Ag2Ga2S3O (C2)

Ag2Ga2S3O was modelled from AgGaS2 (I-42d) by replacing 25% of the S by O in an ordered pattern.

Structure relaxed by HSE06 in the program VASP. Relaxed separately: r2SCAN (VASP), the machine-learned potential SevenNet-l3i5 and PBEsol (VASP).

Computing times, on virtual CPUs of a shared Intel Xeon server
Method | k-points | One run
HSE06 (VASP) | 3×3×3 | 7.9 min on 16 CPUs
PBEsol (VASP) | 9×9×9 | 2.9 min on 6 CPUs
r2SCAN (VASP) | 9×9×9 | 3.5 min on 12 CPUs
SevenNet-l3i5 | n/a | under 1 s on 1 CPU
One run is the wall time to compute the 8-atom cell from scratch, at fixed geometry with those k-points, plus any analysis of its bands, orbitals and charges, which differs between methods. Semilocal runs correct the energies, forces and stresses of HSE06 (VASP) for a coarse k-mesh, and a single run's time leaves them out.

The formation energy's elemental references include the S8 molecule. The HSE06 k-mesh is coarse, which can put its gap about 0.05 eV off.

The crystal is monoclinic, C2 (No. 5), with a = 11.049 Å, b = 5.793 Å, c = 5.514 Å, β = 117.4°. Its sites are O 2b (0, 0.208, 1/2); S 4c (0.2485, 0.115, 0.287), 2a (0, 0.567, 0); Ga 4c (0.1146, 0.355, 0.388); Ag 4c (0.3858, 0.392, 0.153). Ga has 1 O at 1.85 and 3 S at 2.28 to 2.30 Å; Ag has 1 O at 2.53 and 3 S at 2.54 to 2.61 Å.

Band gap (eV): HSE06 gives 2.02, r2SCAN gives 1.20, PBEsol gives 0.63
Formation energy (eV/atom): HSE06 gives −0.760, r2SCAN gives −0.789, SevenNet-l3i5 gives −0.648, PBEsol gives −0.666
Volume per atom (Å³): HSE06 gives 19.59, r2SCAN gives 19.18, SevenNet-l3i5 gives 19.89, PBEsol gives 18.70
Bulk modulus (GPa): SevenNet-l3i5 gives 58
Harmonic-mean electron mass (m_e): r2SCAN gives 0.184, PBEsol gives 0.135

In HSE06 the gap is direct; the valence edge is mainly S p and Ag d; the conduction edge is mainly Ag s and S s.

At 0 K, SevenNet-l3i5 finds no imaginary vibration in a supercell of 64 atoms. Its HSE06 energy of mixing from AgGaS2 and AgGaO2 in the I-42d structure is +29 meV/atom.